Sr2IrCuC (P4/mmm)

This crystal was built from Sr2IrAuC (P4/mmm) by replacing Au by Cu.

Method
The geometry is from r2SCAN (our DFT code, 500 eV cutoff) under symmetry constraints. Values from PBEsol (our DFT code) follow a separate relaxation.

Computing times, on virtual CPUs of a shared AMD EPYC server
Method | k-points | One run
r2SCAN (our DFT code) | 7×7×10 | 39 s on 1 CPU
PBEsol (our DFT code) | 7×7×10 | 20 s on 1 CPU
MS0 (VASP) | 7×7×10 | not given
r2SCAN+SOC (our DFT code) | 7×7×10 | 66 s on 1 CPU
HSE06 (our DFT code) | 6×6×8 | 74 s on 4 CPUs
One run is the wall time to compute the 5-atom cell from scratch, at fixed geometry with those k-points, plus any analysis of its bands, orbitals and charges, which differs between methods.

The formation energy's elemental references include diamond-cubic C. The plasma energy is the unscreened one, from the bands' slopes on the Fermi surface, which was sampled on a fine grid of its own, and not on the k-mesh. It is not the plasmon's energy, which is shifted by transitions between bands. Among metals that have been measured, Drude fits to optical data mostly come within 10% of such values for simple and noble metals. They are up to about 40% lower for transition metals and their compounds, and lower still for strongly correlated ones. The mean over directions is a root mean square, and can be far from the value in any one direction: here the values in the basal plane and along c differ by a factor of up to 3.2. Spin-orbit coupling can matter with Ir: in tests on metals with 5d elements, it lowered the plasma energy by 5% typically and 17% at most. The product ρλ of resistivity and mean free path follows from the Fermi surface alone, which was sampled on a fine grid of its own, and not on the k-mesh. It assumes one mean free path λ for all electrons, and gives neither ρ nor λ by itself. The smaller it is, the less resistivity a thin film's or wire's surfaces add. As a guide to real films it is rough: among metals that have been measured, fits to resistivity against thickness match it for some, and are larger for most, at times tenfold. The mean over directions is a harmonic one, and can be far from the value in any one direction: here the values in the basal plane and along c differ by a factor of up to 8.4. Spin-orbit coupling can matter with Ir: in tests on W and Pt, it raised ρλ by 10 to 25%.

Properties
Property | Method and value
Formation energy (eV/atom) | r2SCAN gives −0.151, PBEsol gives −0.032
Volume per atom (Å³) | r2SCAN gives 22.86, PBEsol gives 22.13
Drude plasma energy (mean over directions), in eV | r2SCAN gives 4.25, PBEsol gives 4.24
Resistivity times mean free path, ρλ (mean over directions), in 10⁻¹⁶ Ω m² | r2SCAN gives 19.8, PBEsol gives 18.6

It has no band gap in r2SCAN. It has none in HSE06 either.

Stability
At 0 K, PBEsol finds an imaginary vibration in a supercell of 80 atoms, which may only come from too few k-points.

Structure
The crystal is tetragonal (P4/mmm). Its primitive cell in extended XYZ format, in Å:
5
Lattice="5.4607 0 0 0 5.4607 0 0 0 3.8338" pbc="T T T"
C 0 0 1.917
Sr 0 2.73 1.917
Sr 2.73 0 1.917
Ir 0 0 0
Cu 2.73 2.73 0